Relaxed structures: C6H2Br2N2O

Hydrostatic pressure was applied to C6H2Br2N2O. The atoms and the lattice relaxed at each pressure.

C6H2Br2N2O (P212121), relaxed in HSE06+D3 (VASP):
{"group": "P2_12_12_1", "cell": {"a": 4.302, "b": 6.619, "c": 26.992}, "sites": [["Br", "4a", 0.2273, 0.2417, 0.7331], ["Br", "4a", 0.2361, 0.9901, 0.4884], ["C", "4a", 0.0721, 0.3044, 0.3561], ["C", "4a", 0.0868, 0.4359, 0.1026], ["C", "4a", 0.105, 0.0678, 0.4254], ["C", "4a", 0.1169, 0.6835, 0.1713], ["C", "4a", 0.18, 0.2481, 0.4043], ["C", "4a", 0.2001, 0.4945, 0.1504], ["H", "4a", 0.1443, 0.4491, 0.3415], ["H", "4a", 0.1751, 0.6458, 0.9242], ["N", "4a", 0.1221, 0.651, 0.6674], ["N", "4a", 0.1959, 0.2554, 0.0923], ["O", "4a", 0.1272, 0.795, 0.6319]]}

C6H2Br2N2O (P212121), at 1 GPa, relaxed in HSE06+D3 (VASP):
{"group": "P2_12_12_1", "cell": {"a": 4.064, "b": 6.488, "c": 26.759}, "sites": [["Br", "4a", 0.2332, 0.2522, 0.735], ["Br", "4a", 0.2431, 0.007, 0.9901], ["C", "4a", 0.0715, 0.4295, 0.1021], ["C", "4a", 0.0894, 0.3043, 0.3553], ["C", "4a", 0.1039, 0.6771, 0.1724], ["C", "4a", 0.1234, 0.0684, 0.4262], ["C", "4a", 0.1885, 0.4849, 0.1507], ["C", "4a", 0.1991, 0.2518, 0.4044], ["H", "4a", 0.1533, 0.637, 0.9245], ["H", "4a", 0.1635, 0.4514, 0.3401], ["N", "4a", 0.1288, 0.6662, 0.6676], ["N", "4a", 0.1821, 0.2449, 0.0913], ["O", "4a", 0.1352, 0.811, 0.6313]]}

C6H2Br2N2O (P212121), at 1 GPa, relaxed in rVV10 (our DFT code):
{"group": "P2_12_12_1", "cell": {"a": 3.905, "b": 6.479, "c": 26.706}, "sites": [["Br", "4a", 0.2251, 0.0055, 0.9921], ["Br", "4a", 0.2322, 0.2657, 0.7377], ["C", "4a", 0.0591, 0.4239, 0.1016], ["C", "4a", 0.0959, 0.6681, 0.1734], ["C", "4a", 0.1005, 0.3018, 0.3543], ["C", "4a", 0.1374, 0.0682, 0.4265], ["C", "4a", 0.1808, 0.4753, 0.1512], ["C", "4a", 0.2125, 0.254, 0.4041], ["H", "4a", 0.139, 0.631, 0.9245], ["H", "4a", 0.1736, 0.4496, 0.3383], ["N", "4a", 0.1311, 0.6796, 0.6685], ["N", "4a", 0.1679, 0.2362, 0.0896], ["O", "4a", 0.1398, 0.827, 0.6306]]}

C6H2Br2N2O (P212121), at 2 GPa, relaxed in HSE06+D3 (VASP):
{"group": "P2_12_12_1", "cell": {"a": 3.934, "b": 6.398, "c": 26.548}, "sites": [["Br", "4a", 0.2255, 0.0049, 0.991], ["Br", "4a", 0.2369, 0.2556, 0.7363], ["C", "4a", 0.0597, 0.4277, 0.1019], ["C", "4a", 0.0948, 0.6758, 0.1731], ["C", "4a", 0.1028, 0.3065, 0.3547], ["C", "4a", 0.1383, 0.0703, 0.4266], ["C", "4a", 0.1799, 0.4815, 0.151], ["C", "4a", 0.2149, 0.2558, 0.4043], ["H", "4a", 0.1342, 0.6303, 0.9245], ["H", "4a", 0.1785, 0.4549, 0.339], ["N", "4a", 0.1337, 0.6733, 0.6679], ["N", "4a", 0.1709, 0.2401, 0.0907], ["O", "4a", 0.1419, 0.8189, 0.631]]}

C6H2Br2N2O (P212121), at 2 GPa, relaxed in rVV10 (our DFT code):
{"group": "P2_12_12_1", "cell": {"a": 3.814, "b": 6.412, "c": 26.529}, "sites": [["Br", "4a", 0.2105, 0.0039, 0.9927], ["Br", "4a", 0.2352, 0.2701, 0.7388], ["C", "4a", 0.0482, 0.422, 0.1015], ["C", "4a", 0.0882, 0.6659, 0.1741], ["C", "4a", 0.1105, 0.3027, 0.3536], ["C", "4a", 0.1499, 0.0696, 0.4267], ["C", "4a", 0.173, 0.4718, 0.1514], ["C", "4a", 0.2243, 0.257, 0.4039], ["H", "4a", 0.1258, 0.6255, 0.9242], ["H", "4a", 0.1838, 0.4515, 0.3371], ["N", "4a", 0.1361, 0.6859, 0.6685], ["N", "4a", 0.1569, 0.2324, 0.0891], ["O", "4a", 0.147, 0.8336, 0.6302]]}

C6H2Br2N2O (P212121), at 4 GPa, relaxed in HSE06+D3 (VASP):
{"group": "P2_12_12_1", "cell": {"a": 3.744, "b": 6.311, "c": 26.285}, "sites": [["Br", "4a", 0.2073, 0.0025, 0.9923], ["Br", "4a", 0.2389, 0.2723, 0.7385], ["C", "4a", 0.046, 0.4207, 0.1014], ["C", "4a", 0.0861, 0.6653, 0.1744], ["C", "4a", 0.1143, 0.3023, 0.3533], ["C", "4a", 0.1538, 0.0697, 0.427], ["C", "4a", 0.1708, 0.4696, 0.1513], ["C", "4a", 0.2285, 0.2571, 0.4039], ["H", "4a", 0.1198, 0.6239, 0.924], ["H", "4a", 0.1896, 0.4518, 0.3367], ["N", "4a", 0.1396, 0.6906, 0.6678], ["N", "4a", 0.1564, 0.2302, 0.0894], ["O", "4a", 0.1513, 0.835, 0.6299]]}

C6H2Br2N2O (P212121), at 4 GPa, relaxed in rVV10 (our DFT code):
{"group": "P2_12_12_1", "cell": {"a": 3.684, "b": 6.326, "c": 26.265}, "sites": [["Br", "4a", 0.1921, 0.0019, 0.9936], ["Br", "4a", 0.2384, 0.2748, 0.7403], ["C", "4a", 0.0351, 0.4208, 0.1012], ["C", "4a", 0.0792, 0.6642, 0.175], ["C", "4a", 0.1227, 0.3051, 0.3529], ["C", "4a", 0.1641, 0.4684, 0.1516], ["C", "4a", 0.1655, 0.0723, 0.427], ["C", "4a", 0.2386, 0.262, 0.4038], ["H", "4a", 0.1098, 0.6174, 0.9242], ["H", "4a", 0.1963, 0.455, 0.3357], ["N", "4a", 0.1412, 0.6931, 0.6686], ["N", "4a", 0.1436, 0.2285, 0.0883], ["O", "4a", 0.155, 0.841, 0.6296]]}
